Relaxed structures: BaCl2

The amount of K in BaCl2 was varied, by putting it in place of one Ba atom in cells of 24 and 12 atoms. In each cell the atoms and the lattice relaxed.

K substituting for Ba in BaCl2 (Fm-3m), 12.5% K, spin-polarized, relaxed in r2SCAN (VASP):
{"group": "Fm-3m", "cell": {"a": 14.684}, "sites": [["Ba", "4b", 0, 0, 0.5], ["Ba", "24d", 0, 0.25, 0.25], ["Cl", "32f", 0.1244, 0.1244, 0.3756], ["Cl", "32f", 0.1274, 0.1274, 0.1274], ["K", "4a", 0, 0, 0]]}

K substituting for Ba in BaCl2 (Fm-3m), 12.5% K, spin-polarized, relaxed in PBEsol (Quantum ESPRESSO) (doubtful):
{"group": "Fm-3m", "cell": {"a": 14.506}, "sites": [["Ba", "4b", 0, 0, 0.5], ["Ba", "24d", 0, 0.25, 0.25], ["Cl", "32f", 0.1243, 0.1243, 0.3757], ["Cl", "32f", 0.1277, 0.1277, 0.1277], ["K", "4a", 0, 0, 0]]}

K substituting for Ba in BaCl2 (Fm-3m), 25% K, spin-polarized, relaxed in r2SCAN (VASP):
{"group": "Pm-3m", "cell": {"a": 7.342}, "sites": [["Ba", "3c", 0, 0.5, 0.5], ["Cl", "8g", 0.2535, 0.2535, 0.2535], ["K", "1a", 0, 0, 0]]}

K substituting for Ba in BaCl2 (Fm-3m), 25% K, spin-polarized, relaxed in PBEsol (Quantum ESPRESSO) (doubtful):
{"group": "Pm-3m", "cell": {"a": 7.253}, "sites": [["Ba", "3c", 0, 0.5, 0.5], ["Cl", "8g", 0.2536, 0.2536, 0.2536], ["K", "1a", 0, 0, 0]]}
